Crystal record: Zn4SnSiGe2P8 (Cm)

Zn4SnSiGe2P8 was modelled from ZnGeN2 (Cm; itself made from BN by substitution) by replacing N by P, then making a 1 + 1 superlattice of Ge and Si (11-20) planes (on the ordered crystal's own axes), then replacing 50% of the Si by Sn in an ordered pattern.

Method
Structure relaxed by r2SCAN in the program VASP. Relaxed separately: PBEsol (Quantum ESPRESSO) and the machine-learned potential PET-OMAD-S.

Computing times, on virtual CPUs of a shared Intel Xeon server
Method | k-points | One run
r2SCAN (VASP) | 5×5×5 | not given
r2SCAN (GPAW) | 5×5×5 | 32 min on 8 CPUs
PBEsol (Quantum ESPRESSO) | 5×5×5 | not given
TASK (VASP) | 5×5×5 | not given
HSE06 (VASP) | 6×6×6 | not given
PET-OMAD-S | n/a | under 1 s on 1 CPU
One run is the wall time to compute the 16-atom cell from scratch, at fixed geometry with those k-points, plus any analysis of its bands, orbitals and charges, which differs between methods. HSE06 (VASP) takes its exact exchange from every second k-point along each axis.

The formation energy's elemental references include orthorhombic P.

Structure
The crystal is monoclinic (Cm). Its primitive cell in extended XYZ format, in Å:
16
Lattice="6.6842 0.012 -3.8712 6.6842 0.012 3.8712 -4.4304 -6.3266 0" pbc="T T T"
P 3.104 -2.206 -2.255
P 3.126 -2.334 1.616
P 4.232 -5.399 -0.211
P -2.452 -5.411 -0.427
P 1.175 -5.312 1.616
P 0.897 -5.42 -2.255
P 6.548 -2.214 -0.314
P -0.136 -2.226 -0.324
Zn 0.804 -3.049 1.616
Zn 7.48 -3.085 1.616
Zn 1.932 -6.239 3.575
Zn 1.932 -6.239 -0.342
Sn -1.088 -6.127 1.616
Si 5.511 -6.133 1.616
Ge 4.414 -2.977 -0.305
Ge 4.414 -2.977 3.538

Properties
Property | r2SCAN | PBEsol | PET-OMAD-S
Formation energy (eV/atom) | −0.209 | −0.143 | −0.150
Volume per atom (Å³) | 20.44 | 20.19 | 20.16
Bulk modulus (GPa) | n/a | n/a | 74

It has no band gap in r2SCAN.

Stability
At 0 K, PET-OMAD-S finds no imaginary vibration at the zone centre. Its r2SCAN energy of mixing from Zn2SiGeP4 and Zn2SnGeP4 in the Pm structure is +3 meV/atom.